Trigonal Ba3ZrPb2O9 from first principles

Ba3ZrPb2O9 was built from Ba3ZrTi2O9 (P-3m1; itself made from BaTiO3 by substitution) by replacing Ti by Pb.

Method
Structure relaxed by PBEsol in our DFT code. Also run on that structure: the hybrid HSE06 (our DFT code). Relaxed separately: the machine-learned potential MACE-MPA-0.

Computing times, on virtual CPUs of a shared Intel Xeon (Granite Rapids) server
Method | k-points | One run
PBEsol (our DFT code) | 5×5×3 | 22 s on 1 CPU
r2SCAN (our DFT code) | 5×5×3 | 40 s on 1 CPU
HSE06 (our DFT code) | 3×3×2 | 2.3 min on 2 CPUs
MACE-MPA-0 | n/a | under 1 s on 1 CPU
One run is the wall time to compute the 15-atom cell from scratch, at fixed geometry with those k-points, plus any analysis of its bands, orbitals and charges, which differs between methods.

Spin-orbit coupling is left out of the properties listed below, though the crystal holds Pb.

Properties
Band gap (eV): PBEsol gives 1.07, HSE06 gives 2.29
Formation energy (eV/atom): PBEsol gives −2.310, MACE-MPA-0 gives −2.358
Volume per atom (Å³): PBEsol gives 15.25, MACE-MPA-0 gives 16.09
Bulk modulus (GPa): PBEsol gives 134, MACE-MPA-0 gives 118
Harmonic-mean electron mass (m_e): PBEsol gives 0.217

In PBEsol the gap is indirect; the valence edge is mainly O p; the conduction edge is mainly Pb s and O p. In VASP, PBEsol gives a band gap of 0.96 eV.

Stability
At 0 K, PBEsol finds it unstable, with imaginary vibration at the zone centre (down to 87i cm⁻¹).

Structure
The crystal is trigonal (P-3m1). Its primitive cell in extended XYZ format, in Å:
15
Lattice="5.9966 0 0 -2.9983 5.1932 0 0 0 7.3472" pbc="T T T"
O 4.532 0.846 1.193
O -1.499 2.597 3.674
O 2.998 0 3.674
O -1.533 4.347 6.154
O 1.465 0.846 1.193
O 2.998 3.502 1.193
O 1.499 2.597 3.674
O 1.533 4.347 6.154
O 0 1.692 6.154
Pb 2.998 1.731 2.402
Pb 0 3.462 4.945
Zr 0 0 0
Ba 0 0 3.674
Ba 0 3.462 1.272
Ba 2.998 1.731 6.075